Relaxed structures: La2NiO4

In La2NiO4, every Ni atom was replaced by Fe or Cu. Each began in the structure of La2NiO4, and the atoms and the lattice relaxed within its symmetry.

La2FeO4 (Fmmm), spin-polarized, not the ground state, unstable to distortion according to a learned potential, relaxed in PBEsol (VASP):
{"group": "Fmmm", "cell": {"a": 5.332, "b": 5.564, "c": 12.621}, "sites": [["Fe", "4a", 0, 0, 0], ["La", "8i", 0, 0, 0.361], ["O", "8e", 0.25, 0.25, 0], ["O", "8i", 0, 0, 0.1791]]}

La2CuO4 (I4/mmm), unstable to distortion according to a learned potential, relaxed in r2SCAN (VASP):
{"group": "I4/mmm", "cell": {"a": 3.78, "c": 13.182}, "sites": [["Cu", "2a", 0, 0, 0], ["La", "4e", 0, 0, 0.3612], ["O", "4c", 0, 0.5, 0], ["O", "4e", 0, 0, 0.1851]]}
